Relaxed structures: SrTaO3

In SrTaO3, every Sr atom was replaced by Ca or Ba. Each began in the structure of SrTaO3, and the atoms and the lattice relaxed within its symmetry.

CaTaO3 (Pm-3m), held on the lattice of SrTaO3, relaxed in PBEsol (VASP):
{"group": "Pm-3m", "cell": {"a": 4.023}, "sites": [["Ca", "1b", 0.5, 0.5, 0.5], ["O", "3d", 0, 0, 0.5], ["Ta", "1a", 0, 0, 0]]}
